Relaxed structures: Ti2PS2

In Ti2PS2, one Ti atom in 14 was replaced by V or Hf. All runs used one cell of 35 atoms, in which the atoms and the lattice relaxed.

V substituting for Ti in Ti2PS2 (R-3m), 1 in 14, spin-polarized, relaxed in r2SCAN+D3(BJ):
{"group": "R3", "cell": {"a": 9.085, "c": 25.679}, "sites": [["P", "3a", 0, 0, 0.714], ["P", "9b", 0.0475, 0.2378, 0.3811], ["P", "9b", 0.1427, 0.714, 0.7141], ["S", "3a", 0, 0, 0.4924], ["S", "3a", 0, 0, 0.9368], ["S", "9b", 0.047, 0.2373, 0.6031], ["S", "9b", 0.0474, 0.2381, 0.159], ["S", "9b", 0.143, 0.7147, 0.4922], ["S", "9b", 0.1444, 0.7148, 0.9364], ["Ti", "3a", 0, 0, 0.1047], ["Ti", "9b", 0.0499, 0.2413, 0.9894], ["Ti", "9b", 0.051, 0.239, 0.7723], ["Ti", "9b", 0.1392, 0.7154, 0.3228], ["Ti", "9b", 0.1445, 0.7158, 0.1052], ["V", "3a", 0, 0, 0.325]]}

V substituting for Ti in Ti2PS2 (R-3m), 1 in 14, spin-polarized, relaxed in rVV10:
{"group": "R3", "cell": {"a": 9.197, "c": 25.863}, "sites": [["P", "3a", 0, 0, 0.5719], ["P", "9b", 0.0477, 0.8097, 0.2385], ["P", "9b", 0.1431, 0.4283, 0.5715], ["S", "3a", 0, 0, 0.3494], ["S", "3a", 0, 0, 0.7931], ["S", "9b", 0.0458, 0.8085, 0.46], ["S", "9b", 0.0471, 0.8149, 0.0157], ["S", "9b", 0.143, 0.4291, 0.3499], ["S", "9b", 0.1434, 0.4288, 0.7931], ["Ti", "3a", 0, 0, 0.1803], ["Ti", "9b", 0.0482, 0.8116, 0.8476], ["Ti", "9b", 0.0494, 0.8062, 0.6299], ["Ti", "9b", 0.1398, 0.4285, 0.1803], ["Ti", "9b", 0.1419, 0.4246, 0.9633], ["V", "3a", 0, 0, 0.9564]]}

Hf substituting for Ti in Ti2PS2 (R-3m), 1 in 14, relaxed in r2SCAN+D3(BJ):
{"group": "R3", "cell": {"a": 9.138, "c": 25.745}, "sites": [["Hf", "3a", 0, 0, 0.319], ["P", "3a", 0, 0, 0.715], ["P", "9b", 0.0482, 0.2415, 0.3814], ["P", "9b", 0.1425, 0.714, 0.7148], ["S", "3a", 0, 0, 0.4918], ["S", "3a", 0, 0, 0.9367], ["S", "9b", 0.0467, 0.2381, 0.6039], ["S", "9b", 0.0477, 0.2384, 0.1584], ["S", "9b", 0.1331, 0.7167, 0.9348], ["S", "9b", 0.1438, 0.7167, 0.4921], ["Ti", "3a", 0, 0, 0.105], ["Ti", "9b", 0.0459, 0.2343, 0.9909], ["Ti", "9b", 0.0512, 0.2379, 0.7721], ["Ti", "9b", 0.1426, 0.7144, 0.1052], ["Ti", "9b", 0.1441, 0.7104, 0.324]]}

Hf substituting for Ti in Ti2PS2 (R-3m), 1 in 14, relaxed in rVV10:
{"group": "R3", "cell": {"a": 9.257, "c": 25.963}, "sites": [["Hf", "3a", 0, 0, 0.6815], ["P", "3a", 0, 0, 0.285], ["P", "9b", 0.0472, 0.809, 0.9519], ["P", "9b", 0.1401, 0.4252, 0.2852], ["S", "3a", 0, 0, 0.0636], ["S", "3a", 0, 0, 0.5078], ["S", "9b", 0.05, 0.8104, 0.1743], ["S", "9b", 0.0501, 0.7997, 0.7323], ["S", "9b", 0.142, 0.4286, 0.0632], ["S", "9b", 0.1426, 0.4282, 0.5079], ["Ti", "3a", 0, 0, 0.8948], ["Ti", "9b", 0.0438, 0.8111, 0.3428], ["Ti", "9b", 0.0477, 0.8093, 0.5613], ["Ti", "9b", 0.1447, 0.4327, 0.6758], ["Ti", "9b", 0.1466, 0.4287, 0.8944]]}
